Monoclinic RbPrMnS4 from first principles

The starting structure is that of CsBiGeS4 (P21/c), with Bi replaced by Pr, Ge replaced by Mn, and Cs replaced by Rb.

Method
VASP relaxed the atoms and the lattice in PBE, with PBE PAW potentials (S, Mn_pv, Rb_sv, Pr_3), a 520 eV cutoff, Gaussian smearing of 0.05 eV and 4×4×1 k-points along the computed cell's own vectors. The spins are collinear and spin–orbit coupling is left out, so no moment has an orbital part. An atom's moment is the part within a sphere round it, so the atoms' moments needn't add up to the cell's. In a test, such moments on V to Ni lay typically 0.2 to 0.4 μB from measured ordered moments. In a test, a search of spin orders like the one below ended with antiparallel spins for three in four known antiferromagnets, and with parallel ones for seven in eight ferromagnets.

Computing times, on virtual CPUs of a shared Intel Xeon server
Method | k-points | Work | Runs | Total CPU time
PBE (VASP) | 4×4×1 | 1 cell of 28 atoms, relaxed | 11 | 9.4 h
A total includes any relaxation, mostly from another method's geometry, and further runs for band edges, spin states, other properties or references, whose cells and meshes can differ.

The 4f electrons of Pr are frozen in the core, as in Pr³⁺, so no computed moment includes theirs. By Hund's rules the free ion has 3.2 μB, from spin and orbit together, and a crystal's field can lower that. The PBE formation energy is against the pure elements, each relaxed by the same method. It includes the fitted corrections of Wang et al. (2021) that the Materials Project uses: −0.503 eV for each S. In a test on known compounds, such values lay typically 0.05 eV per atom from measured enthalpies, and over 0.18 in one case of ten. It doesn't show whether the crystal is stable against other compounds.

Structure
The crystal is monoclinic (P21/c). Its 28-atom cell in extended XYZ format, in Å:
28
Lattice="6.7891 0 0.1987 0 6.4467 0 -5.8564 0 17.2806" pbc="T T T"
S 2.908 0.001 11.307
S -1.411 1.637 15.846
S 4.694 3.241 6.312
S -0.156 1.828 12.57
S 5.836 3.222 2.667
S -0.584 4.86 10.273
S 1.517 1.586 7.206
S -1.84 5.052 13.55
S 2.344 4.81 1.633
S -1.975 6.445 6.172
S 2.772 1.395 3.929
S 1.088 4.618 4.91
S -4.903 3.225 14.812
S -3.761 3.206 11.168
S 1.766 6.429 14.952
S -0.833 0.017 2.527
Mn 3.338 1.563 6.017
Mn 0.41 1.66 14.658
Mn 0.522 4.787 2.822
Mn -2.406 4.883 11.462
Rb -1.255 1.634 9.243
Rb 2.188 4.813 8.236
Rb 1.673 1.59 0.603
Rb -0.74 4.857 16.877
Pr 0.928 4.766 12.672
Pr -2.924 1.543 13.447
Pr 0.004 1.68 4.807
Pr 3.857 4.904 4.032

Spin moments in μB, without the 4f electrons of Pr, in the same order of atoms:
PBE: −0.01 0.02 −0.02 0.00 −0.01 0.02 0.02 0.00 0.02 −0.01 0.00 0.00 −0.01 −0.02 −0.02 −0.02 2.62 2.62 2.62 2.62 0.00 0.00 0.00 0.00 0.05 0.05 0.05 0.05

Results
Net spin moment of the 28-atom cell, without the 4f electrons of Pr: PBE gives 12.00 μB
Formation energy: PBE gives −1.506 eV/atom
Volume: PBE gives 27.28 Å³ per atom

In PBE the state given has parallel spins, and no gap or one of under 0.1 eV. Its spins started with sizes of 5 μB on Mn. The crystal was first relaxed from a start with parallel spins, and two other patterns of signs were then tried at that geometry. The first state is the one given. The nearest other had antiparallel spins that cancel, and lay 3 meV per atom of Mn above it. So small a difference leaves the true order open. The relaxation kept the symmetry of the atoms and their starting spins. Any distortions of under 0.02 Å were then averaged out.